Relaxed structures: In4AsSb3

In In4AsSb3, every As atom was replaced by N or P. Each began in the structure of In4AsSb3, and the atoms and the lattice relaxed within its symmetry.

In4AsSb3 (I-42m), relaxed in SOGGA (VASP):
{"group": "I-42m", "cell": {"a": 6.39, "c": 12.763}, "sites": [["As", "2b", 0, 0, 0.5], ["In", "8i", 0.2384, 0.2384, 0.3792], ["Sb", "2a", 0, 0, 0], ["Sb", "4d", 0, 0.5, 0.25]]}

In4AsSb3 (I-42m), relaxed in LAK (VASP):
{"group": "I-42m", "cell": {"a": 6.577, "c": 13.15}, "sites": [["As", "2b", 0, 0, 0.5], ["In", "8i", 0.2382, 0.2382, 0.3792], ["Sb", "2a", 0, 0, 0], ["Sb", "4d", 0, 0.5, 0.25]]}

In4AsSb3 (I-42m), relaxed in HSE06 (VASP):
{"group": "I-42m", "cell": {"a": 6.43, "c": 12.848}, "sites": [["As", "2b", 0, 0, 0.5], ["In", "8i", 0.2387, 0.2387, 0.3791], ["Sb", "2a", 0, 0, 0], ["Sb", "4d", 0, 0.5, 0.25]]}

In4AsSb3 (I-42m), relaxed in AM05 (SIESTA):
{"group": "I-42m", "cell": {"a": 6.461, "c": 12.914}, "sites": [["As", "2b", 0, 0, 0.5], ["In", "8i", 0.2391, 0.2391, 0.379], ["Sb", "2a", 0, 0, 0], ["Sb", "4d", 0, 0.5, 0.25]]}

In4NSb3 (I-42m), relaxed in r2SCAN (VASP):
{"group": "I-42m", "cell": {"a": 6.194, "c": 12.073}, "sites": [["In", "8i", 0.2039, 0.2039, 0.3917], ["N", "2b", 0, 0, 0.5], ["Sb", "2a", 0, 0, 0], ["Sb", "4d", 0, 0.5, 0.25]]}

In4NSb3 (I-42m), relaxed in PBEsol (VASP):
{"group": "I-42m", "cell": {"a": 6.169, "c": 11.972}, "sites": [["In", "8i", 0.2037, 0.2037, 0.3919], ["N", "2b", 0, 0, 0.5], ["Sb", "2a", 0, 0, 0], ["Sb", "4d", 0, 0.5, 0.25]]}

In4NSb3 (I-42m), relaxed in HSE06 (VASP):
{"group": "I-42m", "cell": {"a": 6.175, "c": 12.051}, "sites": [["In", "8i", 0.2038, 0.2038, 0.3917], ["N", "2b", 0, 0, 0.5], ["Sb", "2a", 0, 0, 0], ["Sb", "4d", 0, 0.5, 0.25]]}

In4NSb3 (I-42m), relaxed in AM05 (SIESTA):
{"group": "I-42m", "cell": {"a": 6.21, "c": 12.106}, "sites": [["In", "8i", 0.2051, 0.2051, 0.3914], ["N", "2b", 0, 0, 0.5], ["Sb", "2a", 0, 0, 0], ["Sb", "4d", 0, 0.5, 0.25]]}

In4PSb3 (I-42m), relaxed in PBEsol (VASP):
{"group": "I-42m", "cell": {"a": 6.359, "c": 12.684}, "sites": [["In", "8i", 0.2325, 0.2325, 0.3814], ["P", "2b", 0, 0, 0.5], ["Sb", "2a", 0, 0, 0], ["Sb", "4d", 0, 0.5, 0.25]]}

In4PSb3 (I-42m), relaxed in SOGGA (VASP):
{"group": "I-42m", "cell": {"a": 6.336, "c": 12.637}, "sites": [["In", "8i", 0.2323, 0.2323, 0.3815], ["P", "2b", 0, 0, 0.5], ["Sb", "2a", 0, 0, 0], ["Sb", "4d", 0, 0.5, 0.25]]}

In4PSb3 (I-42m), relaxed in LAK (VASP):
{"group": "I-42m", "cell": {"a": 6.514, "c": 13.0}, "sites": [["In", "8i", 0.2318, 0.2318, 0.3817], ["P", "2b", 0, 0, 0.5], ["Sb", "2a", 0, 0, 0], ["Sb", "4d", 0, 0.5, 0.25]]}

In4PSb3 (I-42m), relaxed in HSE06 (VASP):
{"group": "I-42m", "cell": {"a": 6.381, "c": 12.737}, "sites": [["In", "8i", 0.2329, 0.2329, 0.3812], ["P", "2b", 0, 0, 0.5], ["Sb", "2a", 0, 0, 0], ["Sb", "4d", 0, 0.5, 0.25]]}

In4PSb3 (I-42m), relaxed in AM05 (SIESTA):
{"group": "I-42m", "cell": {"a": 6.405, "c": 12.783}, "sites": [["In", "8i", 0.2333, 0.2333, 0.3812], ["P", "2b", 0, 0, 0.5], ["Sb", "2a", 0, 0, 0], ["Sb", "4d", 0, 0.5, 0.25]]}

In4PSb3 (I-42m), held on the lattice of In4AsSb3, relaxed in r2SCAN (VASP):
{"group": "I-42m", "cell": {"a": 6.447, "c": 12.877}, "sites": [["In", "8i", 0.2327, 0.2327, 0.3812], ["P", "2b", 0, 0, 0.5], ["Sb", "2a", 0, 0, 0], ["Sb", "4d", 0, 0.5, 0.25]]}

In4PSb3 (I-42m), held on the lattice of In4AsSb3, relaxed in PBEsol (VASP):
{"group": "I-42m", "cell": {"a": 6.414, "c": 12.811}, "sites": [["In", "8i", 0.2326, 0.2326, 0.3813], ["P", "2b", 0, 0, 0.5], ["Sb", "2a", 0, 0, 0], ["Sb", "4d", 0, 0.5, 0.25]]}

In4PSb3 (I-42m), held on the lattice of In4AsSb3, relaxed in HSE06 (VASP):
{"group": "I-42m", "cell": {"a": 6.431, "c": 12.847}, "sites": [["In", "8i", 0.233, 0.233, 0.3811], ["P", "2b", 0, 0, 0.5], ["Sb", "2a", 0, 0, 0], ["Sb", "4d", 0, 0.5, 0.25]]}

In4PSb3 (I-42m), held on the lattice of In4AsSb3, relaxed in AM05 (SIESTA):
{"group": "I-42m", "cell": {"a": 6.461, "c": 12.915}, "sites": [["In", "8i", 0.2333, 0.2333, 0.3811], ["P", "2b", 0, 0, 0.5], ["Sb", "2a", 0, 0, 0], ["Sb", "4d", 0, 0.5, 0.25]]}
